Relaxed structures: TaSe2

One point defect at a time was put into TaSe2: Ta vacancy; O interstitial. The perfect cell has 24 atoms. Its lattice was held, and the atoms relaxed.

A neutral Ta vacancy in TaSe2 (P63/mmc), 24-atom cell, relaxed in PBE+D3(BJ) (VASP):
{"group": "P-6m2", "cell": {"a": 6.85, "c": 12.703}, "sites": [["Se", "2g", 0, 0, 0.3684], ["Se", "2i", "2/3", "1/3", 0.1275], ["Se", "6n", 0.1695, 0.339, 0.133], ["Se", "6n", 0.5004, 0.0008, 0.3671], ["Ta", "1f", "2/3", "1/3", 0.5], ["Ta", "3j", 0.016, 0.508, 0], ["Ta", "3k", 0.1679, 0.3358, 0.5]]}

A neutral O interstitial in TaSe2 (P63/mmc), 24-atom cell, relaxed in PBE+D3(BJ) (VASP):
25
Lattice="6.8503 0 0 -3.4251 5.9325 0 0 0 12.7028" pbc="T T T"
Se 5.308 1.463 1.347
Se -0.327 3.567 1.348
Se 1.678 1.008 1.413
Se 3.333 4.007 1.549
O 0.297 5.759 2.736
Ta 3.392 1.917 3.164
Ta -1.678 5.002 3.164
Ta 0.157 1.884 3.316
Ta 1.873 4.856 3.409
Se 5.273 0.983 4.945
Se 0.076 3.841 4.941
Se 1.839 0.915 4.987
Se 3.628 3.837 4.957
Se 3.501 1.952 7.843
Se -1.652 4.891 7.843
Se 1.791 4.899 7.828
Se 0.067 1.939 7.894
Ta 1.835 0.918 9.515
Ta 5.16 0.905 9.531
Ta 3.476 3.926 9.534
Ta 0.084 3.978 9.531
Se 0.082 1.931 11.135
Se 3.491 1.949 11.217
Se -1.655 4.902 11.217
Se 1.783 4.904 11.247
